Relaxed structures: TiPd4Te6Se4

In TiPd4Te6Se4, every Pd atom was replaced by Mo or Pt. Each began in the structure of TiPd4Te6Se4, and the atoms and the lattice relaxed within its symmetry.

TiPd4Te6Se4 (P3m1), relaxed in rev-vdW-DF2 (VASP):
{"group": "P3m1", "cell": {"a": 3.899, "c": 26.57}, "sites": [["Pd", "1a", 0, 0, 0.0145], ["Pd", "1a", 0, 0, 0.2182], ["Pd", "1a", 0, 0, 0.3946], ["Pd", "1a", 0, 0, 0.5826], ["Se", "1b", "1/3", "2/3", 0.2667], ["Se", "1b", "1/3", "2/3", 0.6288], ["Se", "1c", "2/3", "1/3", 0.3464], ["Se", "1c", "2/3", "1/3", 0.5358], ["Te", "1b", "1/3", "2/3", 0.0697], ["Te", "1b", "1/3", "2/3", 0.4484], ["Te", "1b", "1/3", "2/3", 0.8524], ["Te", "1c", "2/3", "1/3", 0.1645], ["Te", "1c", "2/3", "1/3", 0.7278], ["Te", "1c", "2/3", "1/3", 0.9595], ["Ti", "1a", 0, 0, 0.7901]]}
